Relaxed structures: InAlO3

Hydrostatic pressure was applied to InAlO3. The atoms and the lattice relaxed at each pressure.

InAlO3 (Pm-3m), at 2 GPa, relaxed in PBEsol (VASP):
{"group": "Pm-3m", "cell": {"a": 3.665}, "sites": [["Al", "1a", 0, 0, 0], ["In", "1b", 0.5, 0.5, 0.5], ["O", "3d", 0, 0, 0.5]]}

InAlO3 (Pm-3m), at 4 GPa, relaxed in PBEsol (VASP):
{"group": "Pm-3m", "cell": {"a": 3.654}, "sites": [["Al", "1a", 0, 0, 0], ["In", "1b", 0.5, 0.5, 0.5], ["O", "3d", 0, 0, 0.5]]}

InAlO3 (Pm-3m), at 6 GPa, relaxed in PBEsol (VASP):
{"group": "Pm-3m", "cell": {"a": 3.642}, "sites": [["Al", "1a", 0, 0, 0], ["In", "1b", 0.5, 0.5, 0.5], ["O", "3d", 0, 0, 0.5]]}

InAlO3 (Pm-3m), at 8 GPa, relaxed in PBEsol (VASP):
{"group": "Pm-3m", "cell": {"a": 3.632}, "sites": [["Al", "1a", 0, 0, 0], ["In", "1b", 0.5, 0.5, 0.5], ["O", "3d", 0, 0, 0.5]]}
